Crystal record: GaAlBAs3 (Cm)

This crystal was modelled from GaAlBN3 (Cm; itself made from BN by substitution) by replacing N by As.

How was it computed?
rev-vdW-DF2: plane-wave DFT (VASP), gave the structure

Computing times, on virtual CPUs of a shared server
Method | k-points | One run
rev-vdW-DF2 (VASP) | 9×9×9 | 3.6 min on 16 CPUs
One run is the wall time to compute the 12-atom cell from scratch, at fixed geometry with those k-points, plus any analysis of its bands, orbitals and charges, which differs between methods.

An atom moved by 1.2 Å as the cell relaxed, so its bonds may not be those that it was built with. The cell's proportions changed by 60% as it relaxed. The density of states is a broadened average over interpolated bands, and can be 20% or more from the value at the Fermi level itself.

Where are the atoms?
The crystal is monoclinic (Cm). Its primitive cell in POSCAR format:
GaAlBAs3
1.0
0 -3.7968 0
-9.3382 1.8984 -2.2835
-5.0855 1.8984 -8.2135
B As Al Ga
2 6 2 2
Direct
0.1999 0.7952 0.6045
0.468 0.5733 0.3627
0.5406 0.8649 0.2163
0.1314 0.4995 0.7633
0.9056 0.5427 0.2685
0.4593 0.0518 0.8667
0.2048 0.2865 0.1231
0.7617 0.9007 0.6227
0.5407 0.4149 0.6665
0.7808 0.27 0.2915
0.1233 0.9347 0.312
0.884 0.8658 0.9021

What does the calculation predict?
Method | Formation energy (eV/atom) | Volume per atom (Å³) | Density of states within 0.4 eV of E_F (states/eV per atom)
rev-vdW-DF2 | −0.035 | 20.59 | 0.04

It has no band gap in rev-vdW-DF2.